Relaxed structures: SnSi3Ge4

One point defect at a time was put into SnSi3Ge4: Si vacancy (site 2 of 2); Sn-on-Ge antisite (next to 2 Si and 2 Sn); Si-on-Sn antisite. The perfect cell has 32 atoms. Its lattice was held, and the atoms relaxed.

A neutral Si vacancy (site 2 of 2) in SnSi3Ge4 (Pmm2), 32-atom cell, relaxed in PBEsol (GPAW):
{"group": "Fmm2", "cell": {"a": 16.075, "b": 16.09, "c": 11.374}, "sites": [["Ge", "8c", 0, 0.0869, 0.2431], ["Ge", "8c", 0, 0.1229, 0.7489], ["Ge", "8d", 0.1094, 0, 0.4929], ["Ge", "8d", 0.1295, 0, 0.9892], ["Ge", "16e", 0.1225, 0.2483, 0.5204], ["Ge", "16e", 0.2474, 0.1161, 0.2445], ["Si", "4a", 0, 0, 0.8746], ["Si", "8d", 0.2404, 0, 0.3761], ["Si", "16e", 0.1234, 0.1181, 0.122], ["Si", "16e", 0.1247, 0.1186, 0.6274], ["Sn", "8b", 0.25, 0.25, 0.3767], ["Sn", "8c", 0, 0.2326, 0.3703]]}

A neutral Sn-on-Ge antisite (next to 2 Si and 2 Sn) in SnSi3Ge4 (Pmm2), 32-atom cell, relaxed in PBEsol (GPAW):
{"group": "Fmm2", "cell": {"a": 16.075, "b": 16.09, "c": 11.374}, "sites": [["Ge", "4a", 0, 0, 0.1434], ["Ge", "8b", 0.25, 0.25, 0.1202], ["Ge", "8c", 0, 0.2477, 0.1195], ["Ge", "8d", 0.2485, 0, 0.1423], ["Ge", "16e", 0.1257, 0.1344, 0.3674], ["Ge", "16e", 0.1259, 0.1344, 0.871], ["Si", "8c", 0, 0.1288, 0.2498], ["Si", "8c", 0, 0.1369, 0.7557], ["Si", "16e", 0.1257, 0.2495, 0.5006], ["Si", "16e", 0.2497, 0.1301, 0.749], ["Sn", "4a", 0, 0, 0.6434], ["Sn", "8d", 0.1237, 0, 0.9998], ["Sn", "8d", 0.1308, 0, 0.4931]]}

A neutral Si-on-Sn antisite in SnSi3Ge4 (Pmm2), 32-atom cell, relaxed in PBEsol (GPAW):
{"group": "Fmm2", "cell": {"a": 16.075, "b": 16.09, "c": 11.374}, "sites": [["Ge", "8c", 0, 0.125, 0.5032], ["Ge", "8c", 0, 0.1347, 0.9939], ["Ge", "8d", 0.1173, 0, 0.7585], ["Ge", "8d", 0.1261, 0, 0.2675], ["Ge", "16e", 0.1244, 0.2491, 0.2461], ["Ge", "16e", 0.2491, 0.1326, 0.9929], ["Si", "4a", 0, 0, 0.6265], ["Si", "8b", 0.25, 0.25, 0.124], ["Si", "8c", 0, 0.2478, 0.6247], ["Si", "16e", 0.1236, 0.1288, 0.8722], ["Si", "16e", 0.1241, 0.1282, 0.3777], ["Sn", "4a", 0, 0, 0.1249], ["Sn", "8d", 0.2481, 0, 0.6248]]}
